Relaxed structures: GaAl2AsSb2

In GaAl2AsSb2, one As atom in 8 (next to 4 Al) was replaced by S or Sn. All runs used one cell of 48 atoms, in which the atoms and the lattice relaxed.

GaAl2AsSb2 (P3m1), relaxed in N12 (VASP):
{"group": "P3m1", "cell": {"a": 4.206, "c": 20.772}, "sites": [["Al", "1a", 0, 0, 0.1529], ["Al", "1a", 0, 0, 0.4994], ["Al", "1c", "2/3", "1/3", 0], ["Al", "1c", "2/3", "1/3", 0.3264], ["As", "1a", 0, 0, 0.035], ["As", "1c", "2/3", "1/3", 0.8818], ["Ga", "1a", 0, 0, 0.8467], ["Ga", "1c", "2/3", "1/3", 0.6728], ["Sb", "1a", 0, 0, 0.3721], ["Sb", "1a", 0, 0, 0.7182], ["Sb", "1c", "2/3", "1/3", 0.1993], ["Sb", "1c", "2/3", "1/3", 0.5453]]}

GaAl2AsSb2 (P3m1), relaxed in r2SCAN+D3(BJ)-ATM (our DFT code):
{"group": "P3m1", "cell": {"a": 4.218, "c": 20.858}, "sites": [["Al", "1a", 0, 0, 0.1528], ["Al", "1a", 0, 0, 0.5006], ["Al", "1b", "1/3", "2/3", 0.3269], ["Al", "1b", "1/3", "2/3", 0.9994], ["As", "1a", 0, 0, 0.0346], ["As", "1b", "1/3", "2/3", 0.8811], ["Ga", "1a", 0, 0, 0.8448], ["Ga", "1b", "1/3", "2/3", 0.673], ["Sb", "1a", 0, 0, 0.373], ["Sb", "1a", 0, 0, 0.7176], ["Sb", "1b", "1/3", "2/3", 0.1995], ["Sb", "1b", "1/3", "2/3", 0.5464]]}

GaAl2AsSb2 (P3m1), relaxed in r2SCAN0 (our DFT code):
{"group": "P3m1", "cell": {"a": 4.211, "c": 20.833}, "sites": [["Al", "1a", 0, 0, 0.1531], ["Al", "1a", 0, 0, 0.5007], ["Al", "1c", "2/3", "1/3", 0.3271], ["Al", "1c", "2/3", "1/3", 0.9994], ["As", "1a", 0, 0, 0.0348], ["As", "1c", "2/3", "1/3", 0.8809], ["Ga", "1a", 0, 0, 0.8445], ["Ga", "1c", "2/3", "1/3", 0.6729], ["Sb", "1a", 0, 0, 0.3731], ["Sb", "1a", 0, 0, 0.7174], ["Sb", "1c", "2/3", "1/3", 0.1997], ["Sb", "1c", "2/3", "1/3", 0.5464]]}

GaAl2AsSb2 (P3m1), relaxed in HSE06 (our DFT code):
{"group": "P3m1", "cell": {"a": 4.236, "c": 20.923}, "sites": [["Al", "1a", 0, 0, 0.4996], ["Al", "1a", 0, 0, 0.8467], ["Al", "1c", "2/3", "1/3", 0.0002], ["Al", "1c", "2/3", "1/3", 0.673], ["As", "1a", 0, 0, 0.9651], ["As", "1c", "2/3", "1/3", 0.1188], ["Ga", "1a", 0, 0, 0.1551], ["Ga", "1c", "2/3", "1/3", 0.3273], ["Sb", "1a", 0, 0, 0.2827], ["Sb", "1a", 0, 0, 0.6272], ["Sb", "1c", "2/3", "1/3", 0.4542], ["Sb", "1c", "2/3", "1/3", 0.8004]]}

S substituting for As (next to 4 Al) in GaAl2AsSb2 (P3m1), 1 in 8, spin-polarized, relaxed in r2SCAN (our DFT code):
{"group": "P3m1", "cell": {"a": 8.498, "c": 20.835}, "sites": [["Al", "1a", 0, 0, 0.4984], ["Al", "1a", 0, 0, 0.8509], ["Al", "1b", "1/3", "2/3", 0.0015], ["Al", "1b", "1/3", "2/3", 0.6725], ["Al", "3d", 0.0013, 0.5006, 0.847], ["Al", "3d", 0.3314, 0.1657, 0.6739], ["Al", "3d", 0.3426, 0.1713, 0.0009], ["Al", "3d", 0.5001, 0.0003, 0.4994], ["As", "1b", "1/3", "2/3", 0.1193], ["As", "3d", 0.0023, 0.5011, 0.9651], ["As", "3d", 0.3319, 0.166, 0.1183], ["Ga", "1a", 0, 0, 0.1538], ["Ga", "1b", "1/3", "2/3", 0.326], ["Ga", "3d", 0.0005, 0.5003, 0.153], ["Ga", "3d", 0.3337, 0.1669, 0.326], ["S", "1a", 0, 0, 0.9655], ["Sb", "1a", 0, 0, 0.282], ["Sb", "1a", 0, 0, 0.6269], ["Sb", "1b", "1/3", "2/3", 0.454], ["Sb", "1b", "1/3", "2/3", 0.8004], ["Sb", "3d", 0.3313, 0.1657, 0.8028], ["Sb", "3d", 0.3338, 0.1669, 0.4537], ["Sb", "3d", 0.5001, 0.0002, 0.2814], ["Sb", "3d", 0.5006, 0.0011, 0.6282]]}

S substituting for As (next to 4 Al) in GaAl2AsSb2 (P3m1), 1 in 8, spin-polarized, relaxed in PBEsol (our DFT code):
{"group": "P3m1", "cell": {"a": 8.473, "c": 20.749}, "sites": [["Al", "1a", 0, 0, 0.498], ["Al", "1a", 0, 0, 0.8513], ["Al", "1b", "1/3", "2/3", 0.0012], ["Al", "1b", "1/3", "2/3", 0.6723], ["Al", "3d", 0.0017, 0.5008, 0.8473], ["Al", "3d", 0.331, 0.1655, 0.6741], ["Al", "3d", 0.3406, 0.1703, 0.0006], ["Al", "3d", 0.5001, 0.0003, 0.4994], ["As", "1b", "1/3", "2/3", 0.1195], ["As", "3d", 0.0028, 0.5014, 0.9657], ["As", "3d", 0.3311, 0.1655, 0.1187], ["Ga", "1a", 0, 0, 0.1541], ["Ga", "1b", "1/3", "2/3", 0.3257], ["Ga", "3d", 0.0007, 0.5004, 0.1525], ["Ga", "3d", 0.3342, 0.1671, 0.3258], ["S", "1a", 0, 0, 0.9663], ["Sb", "1a", 0, 0, 0.2822], ["Sb", "1a", 0, 0, 0.6266], ["Sb", "1b", "1/3", "2/3", 0.4538], ["Sb", "1b", "1/3", "2/3", 0.8003], ["Sb", "3d", 0.3313, 0.1657, 0.8031], ["Sb", "3d", 0.3341, 0.1671, 0.4534], ["Sb", "3d", 0.5001, 0.0002, 0.2811], ["Sb", "3d", 0.5007, 0.0014, 0.6282]]}

S substituting for As (next to 4 Al) in GaAl2AsSb2 (P3m1), 1 in 8, spin-polarized, relaxed in N12 (VASP):
{"group": "P3m1", "cell": {"a": 8.437, "c": 20.654}, "sites": [["Al", "1a", 0, 0, 0.4992], ["Al", "1a", 0, 0, 0.8517], ["Al", "1b", "1/3", "2/3", 0.673], ["Al", "1b", "1/3", "2/3", 0], ["Al", "3d", 0.001, 0.5005, 0.8464], ["Al", "3d", 0.3309, 0.1654, 0.6745], ["Al", "3d", 0.3432, 0.1716, 0.9992], ["Al", "3d", 0.5001, 0.0003, 0.501], ["As", "1b", "1/3", "2/3", 0.1181], ["As", "3d", 0.0023, 0.5012, 0.9644], ["As", "3d", 0.3322, 0.1661, 0.1168], ["Ga", "1a", 0, 0, 0.1535], ["Ga", "1b", "1/3", "2/3", 0.3266], ["Ga", "3d", 0.3344, 0.1672, 0.3266], ["Ga", "3d", 0.5, 0, 0.1516], ["S", "1a", 0, 0, 0.9651], ["Sb", "1a", 0, 0, 0.2825], ["Sb", "1a", 0, 0, 0.6276], ["Sb", "1b", "1/3", "2/3", 0.4556], ["Sb", "1b", "1/3", "2/3", 0.8006], ["Sb", "3d", 0.3306, 0.1653, 0.8031], ["Sb", "3d", 0.3343, 0.1671, 0.4551], ["Sb", "3d", 0.5, 0.0001, 0.2811], ["Sb", "3d", 0.5007, 0.0013, 0.6294]]}

S substituting for As (next to 4 Al) in GaAl2AsSb2 (P3m1), 1 in 8, spin-polarized, relaxed in r2SCAN+D3(BJ)-ATM (our DFT code):
{"group": "P3m1", "cell": {"a": 8.461, "c": 20.749}, "sites": [["Al", "1a", 0, 0, 0.4984], ["Al", "1a", 0, 0, 0.8511], ["Al", "1b", "1/3", "2/3", 0.0017], ["Al", "1b", "1/3", "2/3", 0.6724], ["Al", "3d", 0.0014, 0.5007, 0.8472], ["Al", "3d", 0.3313, 0.1657, 0.674], ["Al", "3d", 0.341, 0.1705, 0.0007], ["Al", "3d", 0.5001, 0.0003, 0.4994], ["As", "1b", "1/3", "2/3", 0.1195], ["As", "3d", 0.0022, 0.5011, 0.9653], ["As", "3d", 0.3316, 0.1658, 0.1183], ["Ga", "1a", 0, 0, 0.1538], ["Ga", "1b", "1/3", "2/3", 0.326], ["Ga", "3d", 0.0004, 0.5002, 0.1529], ["Ga", "3d", 0.3338, 0.1669, 0.326], ["S", "1a", 0, 0, 0.9658], ["Sb", "1a", 0, 0, 0.2819], ["Sb", "1a", 0, 0, 0.6268], ["Sb", "1b", "1/3", "2/3", 0.454], ["Sb", "1b", "1/3", "2/3", 0.8003], ["Sb", "3d", 0.3313, 0.1656, 0.8029], ["Sb", "3d", 0.3339, 0.1669, 0.4536], ["Sb", "3d", 0.5001, 0.0002, 0.2813], ["Sb", "3d", 0.5007, 0.0013, 0.6281]]}

Sn substituting for As (next to 4 Al) in GaAl2AsSb2 (P3m1), 1 in 8, relaxed in r2SCAN (our DFT code):
{"group": "P3m1", "cell": {"a": 8.485, "c": 21.084}, "sites": [["Al", "1a", 0, 0, 0.5009], ["Al", "1a", 0, 0, 0.8406], ["Al", "1b", "1/3", "2/3", 0.001], ["Al", "1b", "1/3", "2/3", 0.674], ["Al", "3d", 0.0003, 0.5001, 0.4992], ["Al", "3d", 0.3366, 0.1683, 0.6719], ["Al", "3d", 0.3425, 0.1713, 0.0021], ["Al", "3d", 0.5006, 0.0011, 0.8481], ["As", "1b", "1/3", "2/3", 0.1196], ["As", "3d", 0.3375, 0.1688, 0.1203], ["As", "3d", 0.5005, 0.0009, 0.9657], ["Ga", "1a", 0, 0, 0.1534], ["Ga", "1b", "1/3", "2/3", 0.3282], ["Ga", "3d", 0.332, 0.166, 0.3277], ["Ga", "3d", 0.5002, 0.0005, 0.1565], ["Sb", "1a", 0, 0, 0.2814], ["Sb", "1a", 0, 0, 0.6276], ["Sb", "1b", "1/3", "2/3", 0.4534], ["Sb", "1b", "1/3", "2/3", 0.8011], ["Sb", "3d", 0.0004, 0.5002, 0.2834], ["Sb", "3d", 0.0018, 0.5009, 0.6256], ["Sb", "3d", 0.3323, 0.1662, 0.4536], ["Sb", "3d", 0.3376, 0.1688, 0.7978], ["Sn", "1a", 0, 0, 0.9637]]}

Sn substituting for As (next to 4 Al) in GaAl2AsSb2 (P3m1), 1 in 8, relaxed in PBEsol (our DFT code):
{"group": "P3m1", "cell": {"a": 8.461, "c": 21.009}, "sites": [["Al", "1a", 0, 0, 0.5013], ["Al", "1a", 0, 0, 0.8408], ["Al", "1b", "1/3", "2/3", 0.001], ["Al", "1b", "1/3", "2/3", 0.6743], ["Al", "3d", 0.0001, 0.5001, 0.4992], ["Al", "3d", 0.337, 0.1685, 0.6721], ["Al", "3d", 0.3425, 0.1712, 0.0019], ["Al", "3d", 0.5006, 0.0011, 0.8484], ["As", "1b", "1/3", "2/3", 0.1199], ["As", "3d", 0.3374, 0.1687, 0.1203], ["As", "3d", 0.5004, 0.0009, 0.9662], ["Ga", "1a", 0, 0, 0.1522], ["Ga", "1b", "1/3", "2/3", 0.3279], ["Ga", "3d", 0.3316, 0.1658, 0.3275], ["Ga", "3d", 0.5002, 0.0004, 0.156], ["Sb", "1a", 0, 0, 0.2806], ["Sb", "1a", 0, 0, 0.6281], ["Sb", "1b", "1/3", "2/3", 0.4532], ["Sb", "1b", "1/3", "2/3", 0.8014], ["Sb", "3d", 0.0002, 0.5001, 0.2831], ["Sb", "3d", 0.0021, 0.5011, 0.6257], ["Sb", "3d", 0.332, 0.166, 0.4534], ["Sb", "3d", 0.3377, 0.1689, 0.7981], ["Sn", "1a", 0, 0, 0.9644]]}

Sn substituting for As (next to 4 Al) in GaAl2AsSb2 (P3m1), 1 in 8, relaxed in N12 (VASP):
{"group": "P3m1", "cell": {"a": 8.424, "c": 20.906}, "sites": [["Al", "1a", 0, 0, 0.5018], ["Al", "1a", 0, 0, 0.8404], ["Al", "1b", "1/3", "2/3", 0.0006], ["Al", "1b", "1/3", "2/3", 0.6739], ["Al", "3d", 0, 0.5, 0.4995], ["Al", "3d", 0.3369, 0.1685, 0.6726], ["Al", "3d", 0.3437, 0.1719, 0.0018], ["Al", "3d", 0.5003, 0.0006, 0.8487], ["As", "1b", "1/3", "2/3", 0.1188], ["As", "3d", 0.3377, 0.1688, 0.1194], ["As", "3d", 0.5004, 0.0008, 0.966], ["Ga", "1a", 0, 0, 0.1514], ["Ga", "1b", "1/3", "2/3", 0.3279], ["Ga", "3d", 0.3314, 0.1657, 0.3274], ["Ga", "3d", 0.5001, 0.0002, 0.1556], ["Sb", "1a", 0, 0, 0.2801], ["Sb", "1a", 0, 0, 0.6286], ["Sb", "1b", "1/3", "2/3", 0.4539], ["Sb", "1b", "1/3", "2/3", 0.8012], ["Sb", "3d", 0.0002, 0.5001, 0.2829], ["Sb", "3d", 0.0015, 0.5007, 0.626], ["Sb", "3d", 0.3318, 0.1659, 0.4541], ["Sb", "3d", 0.338, 0.169, 0.7985], ["Sn", "1a", 0, 0, 0.964]]}

Sn substituting for As (next to 4 Al) in GaAl2AsSb2 (P3m1), 1 in 8, relaxed in r2SCAN+D3(BJ)-ATM (our DFT code):
{"group": "P3m1", "cell": {"a": 8.45, "c": 21.002}, "sites": [["Al", "1a", 0, 0, 0.5009], ["Al", "1a", 0, 0, 0.8407], ["Al", "1b", "1/3", "2/3", 0.0012], ["Al", "1b", "1/3", "2/3", 0.674], ["Al", "3d", 0.0003, 0.5001, 0.4991], ["Al", "3d", 0.3368, 0.1684, 0.6719], ["Al", "3d", 0.3427, 0.1713, 0.0023], ["Al", "3d", 0.5005, 0.0011, 0.8483], ["As", "1b", "1/3", "2/3", 0.1197], ["As", "3d", 0.3375, 0.1687, 0.1205], ["As", "3d", 0.5004, 0.0008, 0.9658], ["Ga", "1a", 0, 0, 0.1534], ["Ga", "1b", "1/3", "2/3", 0.3281], ["Ga", "3d", 0.332, 0.166, 0.3276], ["Ga", "3d", 0.5002, 0.0003, 0.1565], ["Sb", "1a", 0, 0, 0.2812], ["Sb", "1a", 0, 0, 0.6276], ["Sb", "1b", "1/3", "2/3", 0.4533], ["Sb", "1b", "1/3", "2/3", 0.8011], ["Sb", "3d", 0.0004, 0.5002, 0.2833], ["Sb", "3d", 0.0019, 0.501, 0.6255], ["Sb", "3d", 0.3323, 0.1661, 0.4535], ["Sb", "3d", 0.3378, 0.1689, 0.7977], ["Sn", "1a", 0, 0, 0.9638]]}

Sn substituting for As (next to 4 Al) in GaAl2AsSb2 (P3m1), 1 in 8, relaxed in HSE06 (our DFT code):
{"group": "P3m1", "cell": {"a": 8.488, "c": 21.062}, "sites": [["Al", "1a", 0, 0, 0.5007], ["Al", "1a", 0, 0, 0.8401], ["Al", "1b", "1/3", "2/3", 0.0011], ["Al", "1b", "1/3", "2/3", 0.6735], ["Al", "3d", 0.0003, 0.5002, 0.499], ["Al", "3d", 0.3368, 0.1684, 0.6715], ["Al", "3d", 0.3431, 0.1716, 0.0024], ["Al", "3d", 0.5005, 0.001, 0.8477], ["As", "1b", "1/3", "2/3", 0.1198], ["As", "3d", 0.3376, 0.1688, 0.1206], ["As", "3d", 0.5004, 0.0007, 0.9654], ["Ga", "1a", 0, 0, 0.1537], ["Ga", "1b", "1/3", "2/3", 0.3283], ["Ga", "3d", 0.3321, 0.166, 0.3278], ["Ga", "3d", 0.5001, 0.0002, 0.1569], ["Sb", "1a", 0, 0, 0.2817], ["Sb", "1a", 0, 0, 0.6276], ["Sb", "1b", "1/3", "2/3", 0.4539], ["Sb", "1b", "1/3", "2/3", 0.8007], ["Sb", "3d", 0.0005, 0.5003, 0.2837], ["Sb", "3d", 0.0019, 0.5009, 0.6255], ["Sb", "3d", 0.3323, 0.1662, 0.454], ["Sb", "3d", 0.3379, 0.169, 0.7975], ["Sn", "1a", 0, 0, 0.9632]]}
